Relaxed structures: CoAs

One point defect at a time was put into CoAs: As vacancy; Co-on-As antisite. The perfect cell has 32 atoms. Its lattice was held, and the atoms relaxed.

A neutral As vacancy in CoAs (Pnma), 32-atom cell, relaxed in PBE:
31
Lattice="-5.2636 0 -5.86 5.2636 0 -5.86 -5.2636 -6.9894 0" pbc="T T T"
As -1.549 -2.636 -11.164
Co -0.006 -0.861 -10.519
Co -2.689 -4.368 -10.093
As -4.161 -6.105 -9.306
As -6.33 -4.368 -8.274
As -1.049 -0.895 -8.271
Co -2.656 -6.209 -7.567
Co -7.888 -6.116 -7.62
Co -2.656 -2.528 -7.567
Co -5.28 -6.122 -7.043
Co -5.28 -2.615 -7.043
Co 0.07 -2.557 -7.014
As -3.621 -4.368 -6.456
As -3.695 -0.862 -6.348
As 1.569 -0.885 -6.348
As -1.57 -6.103 -5.385
As -1.57 -2.633 -5.385
As -6.813 -6.101 -5.304
Co -5.194 -4.368 -4.789
Co -0.028 -4.368 -4.692
Co -0.006 -0.887 -4.659
Co -2.616 -4.368 -4.118
Co -2.645 -0.915 -4.089
Co 2.619 -0.832 -4.089
As -4.311 -6.031 -3.393
As -4.311 -2.706 -3.393
As 1.103 -2.632 -3.446
As -1.049 -0.853 -2.411
Co -2.625 -2.621 -1.76
Co -5.194 -6.179 -1.154
As -3.732 -4.368 -0.552

A neutral Co-on-As antisite in CoAs (Pnma), 32-atom cell, spin-polarized, relaxed in PBE:
32
Lattice="-5.2636 0 -5.86 5.2636 0 -5.86 -5.2636 -6.9894 0" pbc="T T T"
As -1.581 -2.623 -11.188
Co -0.004 -0.874 -10.536
Co -2.634 -4.368 -9.979
As -4.184 -6.113 -9.304
As -6.334 -4.368 -8.27
Co -0.879 -4.368 -8.294
As -1.066 -0.867 -8.279
Co -7.899 -6.109 -7.63
Co -2.627 -6.148 -7.603
Co -2.627 -2.588 -7.603
Co -5.272 -6.114 -7.036
Co -5.272 -2.622 -7.036
Co 0.03 -2.533 -7
As -3.63 -4.368 -6.434
As -3.675 -0.887 -6.359
As 1.589 -0.86 -6.359
As -1.578 -6.109 -5.357
As -1.578 -2.628 -5.357
As -6.844 -6.114 -5.328
Co -5.25 -4.368 -4.79
Co -0.009 -4.368 -4.677
Co -0.004 -0.874 -4.676
Co -2.628 -4.368 -4.111
Co -2.645 -0.897 -4.099
Co 2.619 -0.85 -4.099
As -4.318 -6.041 -3.397
As -4.318 -2.696 -3.397
As 1.079 -2.623 -3.444
As -1.066 -0.88 -2.419
Co -2.636 -2.628 -1.77
Co -5.234 -6.204 -1.14
As -3.743 -4.368 -0.546
